Crystal record: AuPd2In3 (P4/mmm)

AuPd2In3 was built from RhPd2In3 (P4/mmm) by replacing Rh by Au.

How was it computed?
Structure relaxed by r2SCAN in our DFT code. Relaxed separately: the hybrid HSE06 (our DFT code).

Computing times, on virtual CPUs of a shared AMD EPYC server
Method | k-points | One run
r2SCAN (our DFT code) | 11×11×4 | 50 s on 1 CPU
r2SCAN+SOC (our DFT code) | 11×11×4 | 90 s on 4 CPUs
HSE06 (our DFT code) | 9×9×3 | 44 s on 4 CPUs
HSEsol+SOC (our DFT code) | 9×9×3 | 1.9 min on 12 CPUs
One run is the wall time to compute the 6-atom cell from scratch, at fixed geometry with those k-points, plus any analysis of its bands, orbitals and charges, which differs between methods.

The plasma energy is the unscreened one, from the bands' slopes on the Fermi surface, which was sampled on a fine grid of its own, and not on the k-mesh. It is not the plasmon's energy, which is shifted by transitions between bands. Among metals that have been measured, Drude fits to optical data mostly come within 10% of such values for simple and noble metals. They are up to about 40% lower for transition metals and their compounds, and lower still for strongly correlated ones. The mean over directions is a root mean square. Spin-orbit coupling can matter with Au: in tests on metals with 5d elements, it lowered the plasma energy by 5% typically and 17% at most. The resistivity is only the part that phonons cause in a perfect, ordered crystal, by the Boltzmann equation with harmonic phonons and no thermal expansion. In tests, half of 74 compounds measured 1.1 to 2 times r2SCAN's value, or 1.2 to 2.1 times PBEsol's, in part from their defects. A quarter measured more, carbides often several times as much, and a few about a third less than was computed. Spin-orbit coupling is left out, and can matter with Au: in tests with Ta, W, Re, Ir and Pt, leaving it out put the resistivity 4 to 36% low. The mean over directions is the inverse of the mean conductivity, and is near a polycrystal's value. HSE06 tends to make a metal's bands too wide and its moments too large, so a GGA is often nearer to measurement.

Where are the atoms?
The crystal is tetragonal, P4/mmm (No. 123), with a = 3.324 Å, c = 9.928 Å. Its sites are Au 1a (0, 0, 0); Pd 2g (0, 0, 0.340); In 1d (1/2, 1/2, 1/2), 2h (1/2, 1/2, 0.178).

What does the calculation predict?
Property | Method and value
Formation energy (eV/atom) | r2SCAN gives −0.414, HSE06 gives −0.525
Volume per atom (Å³) | r2SCAN gives 18.28, HSE06 gives 18.22
Resistivity from phonons at 300 K (mean over directions), in μΩ cm | r2SCAN gives 17.7
Drude plasma energy (mean over directions), in eV | r2SCAN gives 7.13

It has no band gap in r2SCAN. It has none in HSE06 or HSEsol+SOC either. rVV10 in the program VASP disagrees on the volume per atom, giving 19.57 Å³.

What is known of its stability?
At 0 K, r2SCAN finds no imaginary vibration in a supercell of 192 atoms, though the machine-learned potential PET-MAD-S 1.6 finds a vibration that is very soft or unstable.